Orthorhombic YIn2Sc3Pd6 from first principles

This crystal was derived from YScPd2 (Fm-3m) by replacing 66.7% of the Y by Lu in an ordered pattern, then replacing Lu by In.

Method
The geometry is from r2SCAN (our DFT code, 500 eV cutoff) under symmetry constraints. Values from PBEsol (our DFT code), the machine-learned potential PET-MAD-S 1.6 and optPBE-vdW (VASP) follow a separate relaxation.

Computing times, on virtual CPUs of a shared AMD EPYC server
Method | k-points | One run
r2SCAN (our DFT code) | 7×7×7 | 3.5 min on 1 CPU
PBEsol (our DFT code) | 7×7×7 | 1.7 min on 1 CPU
optPBE-vdW (VASP) | 7×7×7 | not given
r2SCAN+D3(BJ)-ATM (our DFT code) | 7×7×7 | 2 min on 1 CPU
PET-MAD-S 1.6 | n/a | under 1 s on 1 CPU
One run is the wall time to compute the 12-atom cell from scratch, at fixed geometry with those k-points, plus any analysis of its bands, orbitals and charges, which differs between methods.

optPBE-vdW is a nonlocal van der Waals functional whose exchange was fitted to molecular dimers. The density of states is a broadened average over interpolated bands, and can be 20% or more from the value at the Fermi level itself.

Structure
The crystal is orthorhombic (Immm). Its primitive cell in extended XYZ format, in Å:
12
Lattice="0 4.706 0 0 0 6.5818 7.0368 2.353 -3.2909" pbc="T T T"
Sc 4.691 4.706 3.291
Sc 0.136 4.706 3.291
Sc 2.209 2.353 0
In 6.994 2.353 3.291
In 2.389 2.353 3.291
Y 4.691 4.706 0
Pd 2.376 4.706 1.611
Pd 4.691 2.353 -1.626
Pd 7.006 4.706 1.611
Pd 7.006 4.706 -1.611
Pd 2.376 4.706 4.971
Pd 4.691 2.353 1.626

Properties
Property | r2SCAN | PBEsol | PET-MAD-S 1.6 | optPBE-vdW
Formation energy (eV/atom) | −0.865 | −0.828 | −0.862 | −0.817
Volume per atom (Å³) | 18.16 | 17.72 | 18.18 | 18.70
Bulk modulus (GPa) | 120 | 125 | 102 | n/a
Density of states within 0.4 eV of E_F (states/eV per atom) | 0.53 | 0.56 | n/a | 0.60
Shear modulus (GPa) | 35 | 36 | 32 | n/a
Debye temperature from elasticity (K) | 260 | 263 | 251 | n/a

It has no band gap in r2SCAN.

Stability
At 0 K, PBEsol finds no imaginary vibration at the zone centre.